Relaxed structures: OsSi

In OsSi, every Os atom was replaced by Co or Ru. Each began in the structure of OsSi, and the atoms and the lattice relaxed within its symmetry.

CoSi (P213), held on the lattice of OsSi, relaxed in PBEsol (VASP):
{"group": "P2_13", "cell": {"a": 4.749}, "sites": [["Co", "4a", 0.1126, 0.1126, 0.1126], ["Si", "4a", 0.1674, 0.3326, 0.6674]]}

CoSi (P213), held on the lattice of OsSi, relaxed in PBE (GPAW):
{"group": "P2_13", "cell": {"a": 4.787}, "sites": [["Co", "4a", 0.111, 0.111, 0.111], ["Si", "4a", 0.1679, 0.3321, 0.6679]]}
